Relaxed structures: CdPb3Sn2S6

In CdPb3Sn2S6 at 3 GPa, every S atom was replaced by Se or Te. Each began in the structure of CdPb3Sn2S6, and the atoms and the lattice relaxed at 3 GPa within its symmetry.

CdPb3Sn2S6 (Pm), at 3 GPa, relaxed in GAM (VASP):
{"group": "Pm", "cell": {"a": 6.01, "b": 4.136, "c": 12.515, "beta": 90.34}, "sites": [["Cd", "1b", 0.2205, 0.5, 0.1723], ["Pb", "1a", 0.7375, 0, 0.6706], ["Pb", "1a", 0.7397, 0, 0.3282], ["Pb", "1b", 0.2354, 0.5, 0.8415], ["S", "1a", 0.2447, 0, 0.6629], ["S", "1a", 0.2575, 0, 0.3127], ["S", "1a", 0.2875, 0, 0.0156], ["S", "1b", 0.7531, 0.5, 0.832], ["S", "1b", 0.7691, 0.5, 0.159], ["S", "1b", 0.7976, 0.5, 0.4955], ["Sn", "1a", 0.7304, 0, 0.0086], ["Sn", "1b", 0.2269, 0.5, 0.501]]}

CdPb3Sn2Se6 (Pm), at 3 GPa, relaxed in PBEsol (our DFT code):
{"group": "Pm", "cell": {"a": 5.921, "b": 4.143, "c": 12.442, "beta": 90.01}, "sites": [["Cd", "1b", 0.2493, 0.5, 0.1677], ["Pb", "1a", 0.7499, 0, 0.3302], ["Pb", "1a", 0.7501, 0, 0.6695], ["Pb", "1b", 0.2501, 0.5, 0.8372], ["Se", "1a", 0.25, 0, 0.3187], ["Se", "1a", 0.2501, 0, 0.6592], ["Se", "1a", 0.2504, 0, 0.0153], ["Se", "1b", 0.75, 0.5, 0.4997], ["Se", "1b", 0.75, 0.5, 0.162], ["Se", "1b", 0.7501, 0.5, 0.8411], ["Sn", "1a", 0.7499, 0, 0.0052], ["Sn", "1b", 0.2502, 0.5, 0.4941]]}

CdPb3Sn2Te6 (Pm), at 3 GPa, relaxed in PBEsol (our DFT code):
{"group": "Pm", "cell": {"a": 6.232, "b": 4.375, "c": 13.112, "beta": 90.01}, "sites": [["Cd", "1b", 0.2484, 0.5, 0.1668], ["Pb", "1a", 0.75, 0, 0.3317], ["Pb", "1a", 0.7503, 0, 0.6706], ["Pb", "1b", 0.2503, 0.5, 0.8356], ["Sn", "1a", 0.7498, 0, 0.0046], ["Sn", "1b", 0.2503, 0.5, 0.4929], ["Te", "1a", 0.2502, 0, 0.3223], ["Te", "1a", 0.2503, 0, 0.0118], ["Te", "1a", 0.2504, 0, 0.6591], ["Te", "1b", 0.7495, 0.5, 0.1629], ["Te", "1b", 0.7503, 0.5, 0.5001], ["Te", "1b", 0.7503, 0.5, 0.8416]]}

CdPb3Sn2Te6 (Pm), at 3 GPa, relaxed in GAM (VASP):
{"group": "Pm", "cell": {"a": 6.593, "b": 4.56, "c": 13.799, "beta": 91.44}, "sites": [["Cd", "1b", 0.1988, 0.5, 0.1818], ["Pb", "1a", 0.7435, 0, 0.6716], ["Pb", "1a", 0.7437, 0, 0.3323], ["Pb", "1b", 0.2443, 0.5, 0.8457], ["Sn", "1a", 0.7306, 0, 0.0053], ["Sn", "1b", 0.2334, 0.5, 0.5042], ["Te", "1a", 0.2615, 0, 0.6562], ["Te", "1a", 0.2691, 0, 0.3157], ["Te", "1a", 0.276, 0, 0.0079], ["Te", "1b", 0.7578, 0.5, 0.1549], ["Te", "1b", 0.7661, 0.5, 0.8313], ["Te", "1b", 0.7752, 0.5, 0.4931]]}

CdPb3Sn2Te6 (Pm), at 3 GPa, relaxed in r2SCAN (our DFT code):
{"group": "Pm", "cell": {"a": 6.32, "b": 4.436, "c": 13.265, "beta": 90.12}, "sites": [["Cd", "1b", 0.231, 0.5, 0.168], ["Pb", "1a", 0.7492, 0, 0.3312], ["Pb", "1a", 0.7513, 0, 0.67], ["Pb", "1b", 0.2512, 0.5, 0.8367], ["Sn", "1a", 0.7428, 0, 0.0045], ["Sn", "1b", 0.2491, 0.5, 0.4944], ["Te", "1a", 0.253, 0, 0.3224], ["Te", "1a", 0.2539, 0, 0.6594], ["Te", "1a", 0.2582, 0, 0.0119], ["Te", "1b", 0.7499, 0.5, 0.1619], ["Te", "1b", 0.7547, 0.5, 0.8403], ["Te", "1b", 0.7557, 0.5, 0.4992]]}
